Hexagonal Ti6GaSb from first principles

The starting structure is that of Ti3Pb (P6_3/mmc), with Pb replaced by equal parts of Ga and Sb in one ordered arrangement.

Method
We optimised the atoms and lattice with plane-wave r2SCAN in VASP, keeping the symmetry. We then ran PBEsol (VASP) on the result. For comparison we relaxed it with PBE (GPAW) and the machine-learned potential PET-OMat-S.

Computing times, on virtual CPUs of a shared server
Method | k-points | One run
r2SCAN (VASP) | 7×7×8 | not given
r2SCAN (GPAW) | 7×7×8 | 2.4 min on 6 CPUs
PBE (GPAW) | 7×7×8 | 3 min on 2 CPUs
PBEsol (VASP) | 7×7×8 | not given
r2SCAN+rVV10 (VASP) | 7×7×8 | not given
PET-OMat-S | n/a | under 1 s on 1 CPU
One run is the wall time to compute the 8-atom cell from scratch, at fixed geometry with those k-points, plus any analysis of its bands, orbitals and charges, which differs between methods.

A machine-learned potential finds that this structure, once disturbed, distorts and gains at least 8 meV per atom. The density of states is a broadened average over interpolated bands, and can be 20% or more from the value at the Fermi level itself.

Structure
data_Ti6GaSb
_symmetry_space_group_name_H-M 'P-6m2'
_symmetry_Int_Tables_number 187
_cell_length_a 5.782
_cell_length_b 5.782
_cell_length_c 4.689
_cell_angle_alpha 90
_cell_angle_beta 90
_cell_angle_gamma 120
loop_
_atom_site_label
_atom_site_fract_x
_atom_site_fract_y
_atom_site_fract_z
Ti1 0.0016 0.5008 0
Ti2 0.165 0.33 0.5
Ga1 0 0 0
Sb1 0.6667 0.3333 0.5

Properties
Method | Formation energy (eV/atom) | Volume per atom (Å³) | Density of states at E_F (states/eV per atom)
r2SCAN | −0.368 | 16.97 | 0.94
PBE | −0.329 | 17.12 | 1.03
PET-OMat-S | −0.330 | 17.14 | n/a
PBEsol | n/a | n/a | 1.02

It has no band gap in r2SCAN, and the states at the Fermi level are mainly Ti d.

Stability
At 0 K, PET-OMat-S finds it unstable against strain.